Relaxed structures: YScGa2O6

In YScGa2O6, every Y atom was replaced by Dy, Lu or Bi. Each began in the structure of YScGa2O6, and the atoms and the lattice relaxed within its symmetry.

YScGa2O6 (P-3), relaxed in r2SCAN (VASP):
{"group": "P-3", "cell": {"a": 5.877, "c": 11.649}, "sites": [["Ga", "6g", 0.0006, 0.6681, 0.7538], ["O", "2c", 0, 0, 0.2299], ["O", "2d", "1/3", "2/3", 0.2725], ["O", "2d", "1/3", "2/3", 0.7706], ["O", "6g", 0.0254, 0.3652, 0.0836], ["O", "6g", 0.0296, 0.7006, 0.5896], ["Sc", "1b", 0, 0, 0.5], ["Sc", "2d", "1/3", "2/3", 0.9804], ["Y", "1a", 0, 0, 0], ["Y", "2d", "1/3", "2/3", 0.4785]]}

LuScGa2O6 (P-3), relaxed in PBEsol (VASP):
{"group": "P-3", "cell": {"a": 5.82, "c": 11.59}, "sites": [["Ga", "6g", 0.0003, 0.6678, 0.7531], ["Lu", "1a", 0, 0, 0], ["Lu", "2d", "1/3", "2/3", 0.478], ["O", "2c", 0, 0, 0.2325], ["O", "2d", "1/3", "2/3", 0.2751], ["O", "2d", "1/3", "2/3", 0.7735], ["O", "6g", 0.0278, 0.3619, 0.0831], ["O", "6g", 0.031, 0.6965, 0.5878], ["Sc", "1b", 0, 0, 0.5], ["Sc", "2d", "1/3", "2/3", 0.9792]]}

ScBiGa2O6 (P-3), relaxed in PBEsol (VASP):
{"group": "P-3", "cell": {"a": 5.924, "c": 11.84}, "sites": [["Bi", "1a", 0, 0, 0], ["Bi", "2d", "1/3", "2/3", 0.4782], ["Ga", "6g", 0.0011, 0.6687, 0.7563], ["O", "2c", 0, 0, 0.223], ["O", "2d", "1/3", "2/3", 0.2699], ["O", "2d", "1/3", "2/3", 0.77], ["O", "6g", 0.024, 0.3785, 0.0845], ["O", "6g", 0.0286, 0.715, 0.5952], ["Sc", "1b", 0, 0, 0.5], ["Sc", "2d", "1/3", "2/3", 0.98]]}

ScBiGa2O6 (P-3), held on the lattice of YScGa2O6, relaxed in r2SCAN (VASP):
{"group": "P-3", "cell": {"a": 5.877, "c": 11.649}, "sites": [["Bi", "1a", 0, 0, 0], ["Bi", "2d", "1/3", "2/3", 0.4804], ["Ga", "6g", 0.0004, 0.668, 0.7561], ["O", "2c", 0, 0, 0.2246], ["O", "2d", "1/3", "2/3", 0.2696], ["O", "2d", "1/3", "2/3", 0.7698], ["O", "6g", 0.0267, 0.3791, 0.0845], ["O", "6g", 0.0346, 0.7174, 0.595], ["Sc", "1b", 0, 0, 0.5], ["Sc", "2d", "1/3", "2/3", 0.9793]]}

ScBiGa2O6 (P-3), held on the lattice of YScGa2O6, relaxed in PBEsol (VASP):
{"group": "P-3", "cell": {"a": 5.862, "c": 11.595}, "sites": [["Bi", "1a", 0, 0, 0], ["Bi", "2d", "1/3", "2/3", 0.48], ["Ga", "6g", 0, 0.668, 0.7564], ["O", "2c", 0, 0, 0.2234], ["O", "2d", "1/3", "2/3", 0.2703], ["O", "2d", "1/3", "2/3", 0.7714], ["O", "6g", 0.0279, 0.3805, 0.0839], ["O", "6g", 0.0342, 0.7178, 0.595], ["Sc", "1b", 0, 0, 0.5], ["Sc", "2d", "1/3", "2/3", 0.9781]]}
